Relaxed structures: Bi2Sb4Se2Te7

The amount of I in Bi2Sb4Se2Te7 was varied, by putting it in place of one Te atom (site 6 of 7) in cells of 30 and 15 atoms. In each cell the atoms and the lattice relaxed.

Bi2Sb4Se2Te7 (Cm), relaxed in PBEsol:
{"group": "Cm", "cell": {"a": 22.102, "b": 4.249, "c": 10.221, "beta": 103.82}, "sites": [["Bi", "2a", 0.1334, 0, 0.1982], ["Bi", "2a", 0.203, 0, 0.7878], ["Sb", "2a", 0.0284, 0.5, 0.8], ["Sb", "2a", 0.2996, 0.5, 0.1958], ["Sb", "2a", 0.3665, 0.5, 0.796], ["Sb", "2a", 0.4664, 0, 0.2032], ["Se", "2a", 0.2445, 0.5, 0.6371], ["Se", "2a", 0.4052, 0, 0.6505], ["Te", "2a", 0.0644, 0, 0.6271], ["Te", "2a", 0.0963, 0.5, 0.3777], ["Te", "2a", 0.1657, 0.5, 0.987], ["Te", "2a", 0.2672, 0, 0.3712], ["Te", "2a", 0.3348, 0, 0.9951], ["Te", "2a", 0.427, 0.5, 0.372], ["Te", "2a", 0.4975, 0.5, 0.0011]]}

I substituting for Te (site 6 of 7) in Bi2Sb4Se2Te7 (Cm), 7.14% I, relaxed in PBEsol:
30
Lattice="-0.0173 -8.5581 -0.0148 10.2959 0.0226 0.0371 -2.6427 2.1526 10.7846" pbc="T T T"
Sb 8.126 -6.402 0.637
Sb 8.128 -2.111 0.619
Te 6.168 -4.227 1.399
Te 6.207 0.002 1.436
I 3.325 -6.42 2.108
Te 3.292 -2.131 2.081
Bi 1.209 -4.193 2.92
Bi 1.202 -0.072 2.915
Te 9.263 -6.383 3.619
Te 9.328 -2.111 3.634
Bi 6.931 -4.281 4.356
Bi 7.001 0.058 4.45
Se 5.273 -6.382 5.32
Se 5.306 -2.11 5.317
Te 2.388 -0.013 5.74
Te 2.356 -4.256 5.752
Sb 0.448 -6.434 6.445
Sb 0.452 -2.104 6.495
Te 8.511 -4.249 7.227
Te 8.492 0.031 7.257
Sb 6.268 -6.39 7.971
Sb 6.288 -2.105 7.958
Se 4.621 -4.253 8.777
Se 4.615 0.037 8.779
Te 1.521 -6.396 9.181
Te 1.538 -2.15 9.215
Sb -0.494 -4.272 9.837
Sb -0.352 0.008 10.048
Te -2.623 -6.409 10.707
Te -2.604 -2.129 10.718

I substituting for Te (site 6 of 7) in Bi2Sb4Se2Te7 (Cm), 14.3% I, relaxed in PBEsol:
15
Lattice="0 -4.2354 0 -10.1771 0 0.1657 2.8216 2.1177 -11.1494" pbc="T T T"
Sb 0.672 0 -10.49
Te -1.236 -2.118 -9.691
I -4.108 0 -8.794
Bi -6.341 -2.118 -7.983
Te 1.766 0 -7.42
Bi -0.663 -2.118 -6.576
Se -2.218 0 -5.533
Te -5.093 -2.118 -5.123
Sb -6.992 0 -4.356
Te 0.939 -2.118 -3.716
Sb -1.261 0 -2.829
Se -2.936 -2.118 -2.038
Te -5.977 0 -1.593
Sb -7.957 -2.118 -0.865
Te -10.085 0 0.121
